Relaxed structures: CaSi2

In CaSi2, one Si atom in 16 (site 1 of 2) was replaced by Al, Ga or As. All runs used one cell of 24 atoms, in which the atoms and the lattice relaxed.

Al substituting for Si (site 1 of 2) in CaSi2 (R-3m), 1 in 16, relaxed in PBEsol (VASP):
{"group": "R3m", "cell": {"a": 7.766, "c": 29.795}, "sites": [["Al", "3a", 0, 0, 0.3458], ["Ca", "3a", 0, 0, 0.0795], ["Ca", "3a", 0, 0, 0.9206], ["Ca", "9b", 0.1667, 0.3333, 0.2542], ["Ca", "9b", 0.1689, 0.3378, 0.413], ["Si", "3a", 0, 0, 0.183], ["Si", "3a", 0, 0, 0.654], ["Si", "3a", 0, 0, 0.8177], ["Si", "9b", 0.0002, 0.5001, 0.8174], ["Si", "9b", 0.0006, 0.5003, 0.1828], ["Si", "9b", 0.0044, 0.5022, 0.6531], ["Si", "9b", 0.1679, 0.3359, 0.6793]]}

Ga substituting for Si (site 1 of 2) in CaSi2 (R-3m), 1 in 16, relaxed in PBEsol (VASP):
{"group": "R3m", "cell": {"a": 7.741, "c": 29.798}, "sites": [["Ca", "3a", 0, 0, 0.0795], ["Ca", "3a", 0, 0, 0.9211], ["Ca", "9b", 0.0002, 0.5001, 0.9206], ["Ca", "9b", 0.1681, 0.3363, 0.4126], ["Ga", "3a", 0, 0, 0.3495], ["Si", "3a", 0, 0, 0.1828], ["Si", "3a", 0, 0, 0.6538], ["Si", "3a", 0, 0, 0.8175], ["Si", "9b", 0.0003, 0.5001, 0.8172], ["Si", "9b", 0.0003, 0.5001, 0.1827], ["Si", "9b", 0.1672, 0.3345, 0.9865], ["Si", "9b", 0.1685, 0.337, 0.6791]]}

As substituting for Si (site 1 of 2) in CaSi2 (R-3m), 1 in 16, relaxed in PBEsol (VASP):
{"group": "R3m", "cell": {"a": 7.733, "c": 29.822}, "sites": [["As", "3a", 0, 0, 0.3454], ["Ca", "3a", 0, 0, 0.0792], ["Ca", "3a", 0, 0, 0.9185], ["Ca", "9b", 0.1667, 0.3335, 0.254], ["Ca", "9b", 0.1677, 0.3355, 0.4134], ["Si", "3a", 0, 0, 0.1829], ["Si", "3a", 0, 0, 0.6539], ["Si", "3a", 0, 0, 0.8169], ["Si", "9b", 0.0006, 0.5003, 0.1828], ["Si", "9b", 0.0011, 0.5005, 0.3477], ["Si", "9b", 0.0128, 0.5064, 0.6528], ["Si", "9b", 0.1667, 0.3334, 0.1504]]}
